Relaxed structures: Sr2RuSnO6

Shear strain was applied to Sr2RuSnO6 between [010] and [001]. The strain is the decrease of the right angle between them, in hundredths of a radian. Indices refer to the conventional cell of the ordered crystal (C2/m). Only the atoms relaxed in the strained cells.

Sr2RuSnO6 (C2/m), +1.5% shear strain between [010] and [001], spin-polarized, relaxed in PBEsol (VASP):
{"group": "P-1", "cell": {"a": 5.59, "b": 5.604, "c": 5.63, "alpha": 60.66, "beta": 89.93, "gamma": 60.41}, "sites": [["O", "2i", 0.2068, 0.4994, 0.3021], ["O", "2i", 0.2203, 0.9905, 0.2922], ["O", "2i", 0.3298, 0.4373, 0.8214], ["Ru", "1h", 0.5, 0.5, 0.5], ["Sn", "1c", 0, 0.5, 0], ["Sr", "2i", 0.2451, 0.0056, 0.7412]]}

Sr2RuSnO6 (C2/m), +3% shear strain between [010] and [001], spin-polarized, relaxed in PBEsol (VASP):
{"group": "P-1", "cell": {"a": 5.569, "b": 5.605, "c": 5.609, "alpha": 118.96, "beta": 90.36, "gamma": 119.21}, "sites": [["O", "2i", 0.2014, 0.4989, 0.3054], ["O", "2i", 0.2276, 0.0101, 0.2873], ["O", "2i", 0.3284, 0.5507, 0.8201], ["Ru", "1h", 0.5, 0.5, 0.5], ["Sn", "1c", 0, 0.5, 0], ["Sr", "2i", 0.246, 0.9957, 0.7419]]}

Sr2RuSnO6 (C2/m), +4.5% shear strain between [010] and [001], spin-polarized, relaxed in PBEsol (VASP):
{"group": "P-1", "cell": {"a": 5.548, "b": 5.587, "c": 5.606, "alpha": 118.57, "beta": 118.84, "gamma": 90.8}, "sites": [["O", "2i", 0.197, 0.3079, 0.4972], ["O", "2i", 0.2344, 0.2826, 0.0105], ["O", "2i", 0.3267, 0.8183, 0.5407], ["Ru", "1h", 0.5, 0.5, 0.5], ["Sn", "1b", 0, 0, 0.5], ["Sr", "2i", 0.247, 0.7428, 0.9964]]}
